Relaxed structures: NbRuPtAl

In NbRuPtAl, every Al atom was replaced by Ti, Cu or Ir. Each began in the structure of NbRuPtAl, and the atoms and the lattice relaxed within its symmetry.

NbRuPtAl (P4mm), relaxed in PBEsol (our DFT code):
{"group": "P4mm", "cell": {"a": 2.898, "c": 6.994}, "sites": [["Al", "1a", 0, 0, 0.9863], ["Nb", "1a", 0, 0, 0.5171], ["Pt", "1b", 0.5, 0.5, 0.2258], ["Ru", "1b", 0.5, 0.5, 0.7708]]}

NbRuPtAl (P4mm), relaxed in LDA (VASP):
{"group": "P4mm", "cell": {"a": 2.883, "c": 6.989}, "sites": [["Al", "1a", 0, 0, 0.9869], ["Nb", "1a", 0, 0, 0.5161], ["Pt", "1b", 0.5, 0.5, 0.2246], ["Ru", "1b", 0.5, 0.5, 0.7724]]}

NbRuPtAl (P4mm), relaxed in r2SCAN (our DFT code):
{"group": "P4mm", "cell": {"a": 2.931, "c": 6.944}, "sites": [["Al", "1a", 0, 0, 0.9858], ["Nb", "1a", 0, 0, 0.5212], ["Pt", "1b", 0.5, 0.5, 0.2229], ["Ru", "1b", 0.5, 0.5, 0.7701]]}

NbRuPtTi (P4mm), relaxed in LDA (VASP):
{"group": "P4mm", "cell": {"a": 2.911, "c": 7.099}, "sites": [["Nb", "1a", 0, 0, 0.5151], ["Pt", "1b", 0.5, 0.5, 0.226], ["Ru", "1b", 0.5, 0.5, 0.7772], ["Ti", "1a", 0, 0, 0.9817]]}

NbRuPtTi (P4mm), relaxed in r2SCAN (our DFT code):
{"group": "P4mm", "cell": {"a": 2.945, "c": 7.17}, "sites": [["Nb", "1a", 0, 0, 0.5154], ["Pt", "1b", 0.5, 0.5, 0.2254], ["Ru", "1b", 0.5, 0.5, 0.7772], ["Ti", "1a", 0, 0, 0.9819]]}

NbRuPtCu (P4mm), relaxed in LDA (VASP):
{"group": "P4mm", "cell": {"a": 3.193, "c": 5.593}, "sites": [["Cu", "1a", 0, 0, 0.0001], ["Nb", "1a", 0, 0, 0.5099], ["Pt", "1b", 0.5, 0.5, 0.2341], ["Ru", "1b", 0.5, 0.5, 0.7558]]}

NbRuPtCu (P4mm), relaxed in r2SCAN (our DFT code):
{"group": "P4mm", "cell": {"a": 3.222, "c": 5.653}, "sites": [["Cu", "1a", 0, 0, 0.0006], ["Nb", "1a", 0, 0, 0.5096], ["Pt", "1b", 0.5, 0.5, 0.2361], ["Ru", "1b", 0.5, 0.5, 0.7537]]}

NbRuPtIr (P4mm), relaxed in LDA (VASP):
{"group": "P4mm", "cell": {"a": 2.723, "c": 7.99}, "sites": [["Ir", "1a", 0, 0, 0.9852], ["Nb", "1a", 0, 0, 0.4991], ["Pt", "1b", 0.5, 0.5, 0.2467], ["Ru", "1b", 0.5, 0.5, 0.769]]}

NbRuPtIr (P4mm), relaxed in r2SCAN (our DFT code):
{"group": "P4mm", "cell": {"a": 2.746, "c": 8.055}, "sites": [["Ir", "1a", 0, 0, 0.9842], ["Nb", "1a", 0, 0, 0.4986], ["Pt", "1b", 0.5, 0.5, 0.2479], ["Ru", "1b", 0.5, 0.5, 0.7692]]}

NbRuPtCu (P4mm), held on the lattice of NbRuPtAl, relaxed in PBEsol (our DFT code):
{"group": "P4mm", "cell": {"a": 2.899, "c": 6.993}, "sites": [["Cu", "1a", 0, 0, 0.9955], ["Nb", "1a", 0, 0, 0.5157], ["Pt", "1b", 0.5, 0.5, 0.2329], ["Ru", "1b", 0.5, 0.5, 0.7559]]}

NbRuPtCu (P4mm), held on the lattice of NbRuPtAl, relaxed in LDA (VASP):
{"group": "P4mm", "cell": {"a": 2.882, "c": 6.991}, "sites": [["Cu", "1a", 0, 0, 0.9955], ["Nb", "1a", 0, 0, 0.513], ["Pt", "1b", 0.5, 0.5, 0.2304], ["Ru", "1b", 0.5, 0.5, 0.7611]]}

NbRuPtCu (P4mm), held on the lattice of NbRuPtAl, relaxed in r2SCAN (our DFT code):
{"group": "P4mm", "cell": {"a": 2.932, "c": 6.944}, "sites": [["Cu", "1a", 0, 0, 0.9957], ["Nb", "1a", 0, 0, 0.5208], ["Pt", "1b", 0.5, 0.5, 0.2326], ["Ru", "1b", 0.5, 0.5, 0.751]]}
